Tetragonal Y2Sc4InN7 from first principles

The starting structure is that of ScN (Fm-3m), with 1/7 of the Sc replaced by In and 2/7 of the Sc replaced by Y in one ordered arrangement.

The geometry is from PBEsol (VASP, 520 eV cutoff) under symmetry constraints. Single-point runs followed with r2SCAN (VASP). Values from the machine-learned potential MACE-MPA-0+D3(BJ) follow a separate relaxation.

Computing times, on virtual CPUs of a shared server
Method | k-points | One run
PBEsol (VASP) | 8×8×8 | 5.6 min on 2 CPUs
r2SCAN (VASP) | 8×8×8 | 11 min on 4 CPUs
MACE-MPA-0+D3(BJ) | n/a | under 1 s on 1 CPU
One run is the wall time to compute the 14-atom cell from scratch, at fixed geometry with those k-points, plus any analysis of its bands, orbitals and charges, which differs between methods.

Tetragonal, I4mm (No. 107), with a = 3.271 Å, c = 32.385 Å
N 2a (0, 0, 0.9258), 2a (0, 0, 0.3596), 2a (0, 0, 0.7877), 2a (0, 0, 0.2128), 2a (0, 0, 0.6461), 2a (0, 0, 0.0762), 2a (0, 0, 0.4972)
Sc 2a (0, 0, 0.4260), 2a (0, 0, 0.8581), 2a (0, 0, 0.7122), 2a (0, 0, 0.1449)
Y 2a (0, 0, 0.2856), 2a (0, 0, 0.5715)
In 2a (0, 0, 0.9964)

Property | Method and value
Band gap (eV) | PBEsol gives 0.06, r2SCAN gives 0.53
Formation energy (eV/atom) | PBEsol gives −1.654, MACE-MPA-0+D3(BJ) gives −1.668
Volume per atom (Å³) | PBEsol gives 12.37, MACE-MPA-0+D3(BJ) gives 12.46
Bulk modulus (GPa) | PBEsol gives 185, MACE-MPA-0+D3(BJ) gives 184
Shear modulus (GPa) | PBEsol gives 128, MACE-MPA-0+D3(BJ) gives 138
Debye temperature from elasticity (K) | PBEsol gives 688, MACE-MPA-0+D3(BJ) gives 714

The PBEsol gap is so narrow that the bands may be crossed or inverted.

At 0 K, PBEsol finds no imaginary vibration at the zone centre.